Tetragonal LaAgSbF from first principles

LaAgSbF was modelled from LaAgAsF (P4/nmm) by replacing As by Sb.

How was it computed?
r2SCAN: meta-GGA DFT (VASP), gave the structure
HSE06: hybrid DFT (VASP), relaxed for itself
PBEsol: plane-wave DFT (GPAW), relaxed for itself
PET-MAD-S 1.6: machine-learned potential, relaxed for itself

Computing times, on virtual CPUs of a shared Intel Xeon server
Method | k-points | One run
r2SCAN (VASP) | 9×9×4 | not given
PBEsol (GPAW) | 9×9×4 | 5.4 min on 4 CPUs
v2-sregTM (VASP) | 9×9×4 | not given
HSE06 (VASP) | 8×8×4 | not given
PET-MAD-S 1.6 | n/a | under 1 s on 1 CPU
One run is the wall time to compute the 8-atom cell from scratch, at fixed geometry with those k-points, plus any analysis of its bands, orbitals and charges, which differs between methods. HSE06 (VASP) takes its exact exchange from every second k-point along each axis.

Spin-orbit coupling is left out of the properties listed below, though the crystal holds Sb. The density of states is a broadened average over interpolated bands, and can be 20% or more from the value at the Fermi level itself.

Where are the atoms?
The crystal is tetragonal (P4/nmm). Its primitive cell in fractional coordinates:
a, b, c = 4.297, 4.297, 9.275 Å; α, β, γ = 90°, 90°, 90°
F 0 0 0.5
F 0.5 0.5 0.5
Sb 0.5 0 0.7968
Sb 0 0.5 0.2032
Ag 0 0 0
Ag 0.5 0.5 0
La 0.5 0 0.3374
La 0 0.5 0.6626

What does the calculation predict?
Band gap (eV): r2SCAN gives 0.08, HSE06 gives 0.22, PBEsol gives 0.00
Formation energy (eV/atom): r2SCAN gives −2.005, HSE06 gives −1.957, PBEsol gives −1.805, PET-MAD-S 1.6 gives −1.985
Volume per atom (Å³): r2SCAN gives 21.40, HSE06 gives 21.40, PBEsol gives 20.52, PET-MAD-S 1.6 gives 21.47
Bulk modulus (GPa): PET-MAD-S 1.6 gives 74
Density of states at E_F (states/eV per atom): PBEsol gives 0.04

What is known of its stability?
At 0 K, PET-MAD-S 1.6 finds no imaginary vibration in a supercell of 32 atoms.